Crystal record: BaMg2AgSi (I4mm)

This crystal was built from BaMg2AuSi (I4mm) by replacing Au by Ag.

r2SCAN: meta-GGA DFT (VASP), gave the structure
PBEsol: plane-wave DFT (VASP), relaxed for itself
PET-OMAD-S: machine-learned potential, relaxed for itself

Computing times, on virtual CPUs of a shared Intel Xeon server
Method | k-points | One run
r2SCAN (VASP) | 9×9×9 | not given
r2SCAN (GPAW) | 9×9×9 | 7.9 min on 8 CPUs
PBEsol (VASP) | 9×9×9 | not given
r2SCAN-L (VASP) | 9×9×9 | not given
mBEEF (VASP) | 9×9×9 | not given
PET-OMAD-S | n/a | under 1 s on 1 CPU
One run is the wall time to compute the 5-atom cell from scratch, at fixed geometry with those k-points, plus any analysis of its bands, orbitals and charges, which differs between methods.

The density of states is a broadened average over interpolated bands, and can be 20% or more from the value at the Fermi level itself. The k-mesh alone can make changes of about 3% in the density of states, so its trend here is hardly resolved. A review of the runs doubts the density of states, as the average over energy may be far from the value at the Fermi level itself, and can even change the other way.

{"space_group": "I4mm (No. 107)", "abc_angstrom": [4.577, 4.577, 12.003], "angles": [90, 90, 90], "sites": [["Mg", "4b", 0, 0.5, 0.2373], ["Si", "2a", 0, 0, 0.6083], ["Ba", "2a", 0, 0, 0.9997], ["Ag", "2a", 0, 0, 0.3859]]}

At 0 K, PET-OMAD-S finds no imaginary vibration in a supercell of 40 atoms.

Property | r2SCAN | PBEsol | PET-OMAD-S
Formation energy (eV/atom) | −0.320 | −0.312 | −0.280
Volume per atom (Å³) | 25.14 | 24.40 | 24.49
Bulk modulus (GPa) | n/a | n/a | 43
Density of states at E_F (states/eV per atom) | 0.42 | 0.44 | n/a

It has no band gap in r2SCAN.